Computed properties of FeCoPtRh (Pmmm)

FeCoPtRh was built from FeCoPtNi (Pmmm; itself made from Ni3Fe by substitution) by replacing Ni by Rh.

Method
We optimised the atoms and lattice with plane-wave PBEsol in GPAW, keeping the symmetry. For comparison we relaxed it with the machine-learned potential SevenNet-0.

Computing times, on virtual CPUs of a shared server
Method | k-points | One run
PBEsol (GPAW) | 10×10×10 | 3.6 min on 8 CPUs
SevenNet-0 | n/a | under 1 s on 1 CPU
One run is the wall time to compute the 4-atom cell from scratch, at fixed geometry with those k-points, plus any analysis of its bands, orbitals and charges, which differs between methods.

The density of states is a broadened average over interpolated bands, and can be 20% or more from the value at the Fermi level itself. The Fermi velocity is from interpolated bands, which at times puts it 10 to 20% too low. Bulk FeCoPtRh was computed with parallel spins. At its relaxed geometry under PBEsol, one antiparallel start ends about 20 meV per magnetic atom higher, and no other order was tried.

Structure
The crystal is orthorhombic (Pmmm). Its primitive cell in POSCAR format:
FeCoPtRh
1.0
3.7642 0 0
0 3.6427 0
0 0 3.7469
Fe Co Rh Pt
1 1 1 1
Direct
0 0 0
0.5 0 0.5
0 0.5 0.5
0.5 0.5 0

Stability
At 0 K, SevenNet-0 finds no imaginary vibration in a supercell of 32 atoms.

Properties
Property | Method and value
Formation energy (eV/atom) | PBEsol gives −0.067, SevenNet-0 gives −0.123
Spin moment per atom (μB) | PBEsol gives 1.31
Volume per atom (Å³) | PBEsol gives 12.84, SevenNet-0 gives 13.18
Bulk modulus (GPa) | SevenNet-0 gives 165
Density of states at E_F (states/eV per atom) | PBEsol gives 1.18
Mean Fermi velocity (10⁵ m/s) | PBEsol gives 2.9

It has no band gap in PBEsol, and the states at the Fermi level are mainly Co d and Rh d.